Crystal record: ScInN (R-3m)

This crystal was derived from ScInO (R-3m) by replacing O by N.

Method
The geometry is from r2SCAN (our DFT code, 500 eV cutoff) under symmetry constraints. Values from PBEsol (our DFT code) follow a separate relaxation.

Computing times, on virtual CPUs of a shared AMD EPYC server
Method | k-points | One run
r2SCAN (our DFT code) | 13×13×13 | 2.5 min on 1 CPU
PBEsol (our DFT code) | 13×13×13 | 78 s on 1 CPU
rMS-RPBEl (VASP) | 13×13×13 | not given
r2SCAN (our DFT code, second run) | 13×13×13 | 84 s on 1 CPU
HISS (our DFT code) | 11×11×11 | 98 s on 16 CPUs
HSE06 (our DFT code) | 11×11×11 | 36 s on 16 CPUs
One run is the wall time to compute the 6-atom cell from scratch, at fixed geometry with those k-points, plus any analysis of its bands, orbitals and charges, which differs between methods.

The plasma energy is the unscreened one, from the bands' slopes on the Fermi surface, which was sampled on a fine grid of its own, and not on the k-mesh. It is not the plasmon's energy, which is shifted by transitions between bands. Among metals that have been measured, Drude fits to optical data mostly come within 10% of such values for simple and noble metals. They are up to about 40% lower for transition metals and their compounds, and lower still for strongly correlated ones. The mean over directions is a root mean square. The product ρλ of resistivity and mean free path follows from the Fermi surface alone, which was sampled on a fine grid of its own, and not on the k-mesh. It assumes one mean free path λ for all electrons, and gives neither ρ nor λ by itself. The smaller it is, the less resistivity a thin film's or wire's surfaces add. As a guide to real films it is rough: among metals that have been measured, fits to resistivity against thickness match it for some, and are larger for most, at times tenfold. The mean over directions is a harmonic one, and can be far from the value in any one direction: here the values in the basal plane and along c differ by a factor of up to 1.7.

Structure
The crystal is trigonal (R-3m). Its primitive cell in POSCAR format:
ScInN
1.0
3.5807 0 0
-1.7904 -3.101 0
0 2.0673 -10.5653
N Sc In
2 2 2
Direct
0.8004 0.6008 0.4013
0.1996 0.3992 0.5987
0.8691 0.7382 0.6074
0.1309 0.2618 0.3926
0.627 0.254 0.881
0.373 0.746 0.119

Properties
Formation energy (eV/atom): r2SCAN gives −1.061, PBEsol gives −0.979
Volume per atom (Å³): r2SCAN gives 19.55, PBEsol gives 18.75
Drude plasma energy (mean over directions), in eV: r2SCAN gives 5.21, PBEsol gives 5.10
Resistivity times mean free path, ρλ (mean over directions), in 10⁻¹⁶ Ω m²: r2SCAN gives 17.1, PBEsol gives 16.5

It has no band gap in r2SCAN. It has none in HISS or HSE06 either.

Stability
At 0 K, PBEsol finds an imaginary vibration in a supercell of 384 atoms, which may only come from too few k-points.